Relaxed structures: Ta4V2C3

One point defect at a time was put into Ta4V2C3: V interstitial; Ta interstitial; O interstitial. The perfect cell has 36 atoms. Its lattice was held, and the atoms relaxed.

Ta4V2C3 (P3m1), relaxed in PBEsol:
{"group": "P3m1", "cell": {"a": 3.034, "c": 14.303}, "sites": [["C", "1a", 0, 0, 0.0109], ["C", "1a", 0, 0, 0.3367], ["C", "1a", 0, 0, 0.662], ["Ta", "1b", "1/3", "2/3", 0.7504], ["Ta", "1c", "2/3", "1/3", 0.2477], ["Ta", "1c", "2/3", "1/3", 0.5736], ["Ta", "1c", "2/3", "1/3", 0.9217], ["V", "1b", "1/3", "2/3", 0.0856], ["V", "1b", "1/3", "2/3", 0.4114]]}

A neutral V interstitial in Ta4V2C3 (P3m1), 36-atom cell, relaxed in r2SCAN:
37
Lattice="6.0995 0 0 -3.0497 5.2823 0 0 0 14.3727" pbc="T T T"
C 1.455 2.532 0.031
C 4.536 2.505 0.106
C 3.043 5.187 0.095
V 1.554 4.255 1.121
V -0.03 1.647 1.203
V -1.559 4.267 1.165
V 3.228 0.654 1.503
V 2.926 2.489 1.525
Ta 0.046 3.724 3.547
Ta 1.554 1.055 3.636
Ta 4.641 1.079 3.661
Ta 3.082 3.761 3.703
C 0.04 0.176 4.949
C 3.084 0.163 4.904
C -1.489 2.832 4.9
C 1.554 2.814 4.894
V 0.026 1.926 5.934
V 3.074 1.91 5.956
V -1.467 4.558 5.953
V 1.527 4.55 5.956
Ta 1.517 0.877 8.238
Ta 4.566 0.877 8.238
Ta -0.008 3.517 8.238
Ta 3.041 3.518 8.245
C 1.515 2.623 9.494
C 4.563 2.624 9.493
C -0.011 5.266 9.493
C 3.038 5.264 9.49
Ta -0.012 1.717 10.743
Ta 3.036 1.726 10.748
Ta -1.537 4.369 10.751
Ta 1.508 4.366 10.75
Ta -0.05 3.343 13.134
Ta 1.495 0.768 13.197
Ta 4.543 0.755 13.187
Ta 3.018 3.403 13.158
C -0.052 5.027 14.227

A neutral V interstitial in Ta4V2C3 (P3m1), 36-atom cell, relaxed in PBEsol:
37
Lattice="6.0683 0 0 -3.0342 5.2553 0 0 0 14.303" pbc="T T T"
C 1.447 2.511 0.035
C 4.512 2.488 0.109
C 3.025 5.154 0.095
V -1.551 4.238 1.143
V 1.542 4.22 1.102
V -0.025 1.632 1.196
V 3.214 0.633 1.521
V 2.916 2.463 1.508
Ta 0.047 3.708 3.538
Ta 1.544 1.057 3.625
Ta 4.619 1.084 3.65
Ta 3.068 3.747 3.683
C 0.042 0.181 4.926
C 3.072 0.17 4.88
C -1.479 2.828 4.879
C 1.549 2.81 4.871
V 0.03 1.925 5.901
V 3.063 1.909 5.921
V -1.456 4.543 5.92
V 1.524 4.534 5.922
Ta 1.505 0.875 8.195
Ta 4.539 0.875 8.196
Ta -0.011 3.502 8.196
Ta 3.022 3.502 8.202
C 1.505 2.612 9.446
C 4.538 2.613 9.445
C -0.013 5.242 9.445
C 3.02 5.239 9.443
Ta -0.013 1.71 10.689
Ta 3.02 1.719 10.692
Ta 1.498 4.347 10.695
Ta -1.531 4.35 10.695
Ta 4.516 0.744 13.132
Ta 1.49 0.758 13.138
Ta -0.053 3.313 13.07
Ta 3.001 3.381 13.096
C -0.053 4.988 14.173

A neutral Ta interstitial in Ta4V2C3 (P3m1), 36-atom cell, relaxed in r2SCAN:
{"group": "P3m1", "cell": {"a": 6.099, "c": 14.373}, "sites": [["C", "1c", "2/3", "1/3", 0.018], ["C", "1c", "2/3", "1/3", 0.3362], ["C", "1c", "2/3", "1/3", 0.6543], ["C", "3d", 0.1596, 0.3192, 0.0234], ["C", "3d", 0.1666, 0.3331, 0.3364], ["C", "3d", 0.1727, 0.3454, 0.6498], ["Ta", "1a", 0, 0, 0.2497], ["Ta", "1a", 0, 0, 0.563], ["Ta", "1a", 0, 0, 0.9246], ["Ta", "1b", "1/3", "2/3", 0.7461], ["Ta", "1c", "2/3", "1/3", 0.8373], ["Ta", "3d", 0.0273, 0.5137, 0.9394], ["Ta", "3d", 0.3084, 0.1542, 0.7337], ["Ta", "3d", 0.5, 0, 0.2502], ["Ta", "3d", 0.5012, 0.0023, 0.5657], ["V", "1b", "1/3", "2/3", 0.0972], ["V", "1b", "1/3", "2/3", 0.4091], ["V", "3d", 0.3335, 0.1667, 0.4087], ["V", "3d", 0.3355, 0.1677, 0.093]]}

A neutral Ta interstitial in Ta4V2C3 (P3m1), 36-atom cell, relaxed in PBEsol:
{"group": "P3m1", "cell": {"a": 6.068, "c": 14.303}, "sites": [["C", "1a", 0, 0, 0.0179], ["C", "1a", 0, 0, 0.3363], ["C", "1a", 0, 0, 0.6542], ["C", "3d", 0.0002, 0.5001, 0.3365], ["C", "3d", 0.0144, 0.5072, 0.0244], ["C", "3d", 0.5061, 0.0122, 0.6492], ["Ta", "1a", 0, 0, 0.8376], ["Ta", "1b", "1/3", "2/3", 0.2498], ["Ta", "1b", "1/3", "2/3", 0.5627], ["Ta", "1b", "1/3", "2/3", 0.9254], ["Ta", "1c", "2/3", "1/3", 0.7455], ["Ta", "3d", 0.1791, 0.3583, 0.7332], ["Ta", "3d", 0.3306, 0.1653, 0.5652], ["Ta", "3d", 0.3333, 0.1667, 0.2504], ["Ta", "3d", 0.3613, 0.1806, 0.94], ["V", "1c", "2/3", "1/3", 0.0972], ["V", "1c", "2/3", "1/3", 0.4087], ["V", "3d", 0.1651, 0.3302, 0.0931], ["V", "3d", 0.1666, 0.3332, 0.4083]]}

A neutral O interstitial in Ta4V2C3 (P3m1), 36-atom cell, relaxed in r2SCAN:
{"group": "P3m1", "cell": {"a": 6.099, "c": 14.373}, "sites": [["C", "1c", "2/3", "1/3", 0.0179], ["C", "1c", "2/3", "1/3", 0.3366], ["C", "1c", "2/3", "1/3", 0.6558], ["C", "3d", 0.1664, 0.3328, 0.6605], ["C", "3d", 0.1666, 0.3331, 0.3366], ["C", "3d", 0.167, 0.3341, 0.0123], ["O", "1c", "2/3", "1/3", 0.8359], ["Ta", "1a", 0, 0, 0.2481], ["Ta", "1a", 0, 0, 0.5711], ["Ta", "1a", 0, 0, 0.9201], ["Ta", "1b", "1/3", "2/3", 0.7521], ["Ta", "3d", 0.0001, 0.5, 0.2482], ["Ta", "3d", 0.0018, 0.5009, 0.5717], ["Ta", "3d", 0.3341, 0.167, 0.7474], ["Ta", "3d", 0.5001, 0.0002, 0.9246], ["V", "1b", "1/3", "2/3", 0.0884], ["V", "1b", "1/3", "2/3", 0.4112], ["V", "3d", 0.3319, 0.166, 0.0873], ["V", "3d", 0.3334, 0.1667, 0.4111]]}

A neutral O interstitial in Ta4V2C3 (P3m1), 36-atom cell, relaxed in PBEsol:
{"group": "P3m1", "cell": {"a": 6.068, "c": 14.303}, "sites": [["C", "1c", "2/3", "1/3", 0.0183], ["C", "1c", "2/3", "1/3", 0.3367], ["C", "1c", "2/3", "1/3", 0.6557], ["C", "3d", 0.1666, 0.3332, 0.3367], ["C", "3d", 0.1667, 0.3334, 0.0126], ["C", "3d", 0.1668, 0.3335, 0.6603], ["O", "1c", "2/3", "1/3", 0.8359], ["Ta", "1a", 0, 0, 0.2484], ["Ta", "1a", 0, 0, 0.5715], ["Ta", "1a", 0, 0, 0.9208], ["Ta", "1b", "1/3", "2/3", 0.7517], ["Ta", "3d", 0.002, 0.501, 0.5715], ["Ta", "3d", 0.3345, 0.1673, 0.7471], ["Ta", "3d", 0.5, 0, 0.2483], ["Ta", "3d", 0.5003, 0.0006, 0.9252], ["V", "1b", "1/3", "2/3", 0.0877], ["V", "1b", "1/3", "2/3", 0.4108], ["V", "3d", 0.3316, 0.1658, 0.087], ["V", "3d", 0.3336, 0.1668, 0.4108]]}
